Relaxed structures: Co3Ni2Si10

Biaxial strain was applied to Co3Ni2Si10 in the (110) plane. Positive strain is tensile. Indices refer to the conventional cell of the ordered crystal (I4/mmm). On the cubic axes of the simpler crystal in which Co and Ni aren't told apart, (110) is of the type {100}. The atoms and the rest of the lattice relaxed, so that the only stress is the imposed one.

Co3Ni2Si10 (I4/mmm), -0.8% biaxial strain in the (110) plane, relaxed in PBE (VASP):
{"group": "Fmmm", "cell": {"a": 5.33, "b": 5.426, "c": 26.693}, "sites": [["Co", "4a", 0, 0, 0], ["Co", "8i", 0, 0, 0.1994], ["Ni", "8i", 0, 0, 0.4001], ["Si", "8f", 0.25, 0.25, 0.25], ["Si", "16j", 0.25, 0.25, 0.0492], ["Si", "16j", 0.25, 0.25, 0.1512]]}

Co3Ni2Si10 (I4/mmm), -1.6% biaxial strain in the (110) plane, relaxed in PBE (VASP):
{"group": "Fmmm", "cell": {"a": 5.287, "b": 5.481, "c": 26.478}, "sites": [["Co", "4a", 0, 0, 0], ["Co", "8i", 0, 0, 0.1994], ["Ni", "8i", 0, 0, 0.4001], ["Si", "8f", 0.25, 0.25, 0.25], ["Si", "16j", 0.25, 0.25, 0.0492], ["Si", "16j", 0.25, 0.25, 0.1512]]}

Co3Ni2Si10 (I4/mmm), -2.4% biaxial strain in the (110) plane, relaxed in PBE (VASP):
{"group": "Fmmm", "cell": {"a": 5.244, "b": 5.538, "c": 26.262}, "sites": [["Co", "4a", 0, 0, 0], ["Co", "8i", 0, 0, 0.1994], ["Ni", "8i", 0, 0, 0.4001], ["Si", "8f", 0.25, 0.25, 0.25], ["Si", "16j", 0.25, 0.25, 0.0493], ["Si", "16j", 0.25, 0.25, 0.1511]]}

Co3Ni2Si10 (I4/mmm), -2.4% biaxial strain in the (110) plane, other dimensions held, relaxed in PBE (VASP):
{"group": "Fmmm", "cell": {"a": 5.244, "b": 5.373, "c": 26.262}, "sites": [["Co", "4a", 0, 0, 0], ["Co", "8i", 0, 0, 0.1994], ["Ni", "8i", 0, 0, 0.4001], ["Si", "8f", 0.25, 0.25, 0.25], ["Si", "16j", 0.25, 0.25, 0.0493], ["Si", "16j", 0.25, 0.25, 0.1511]]}
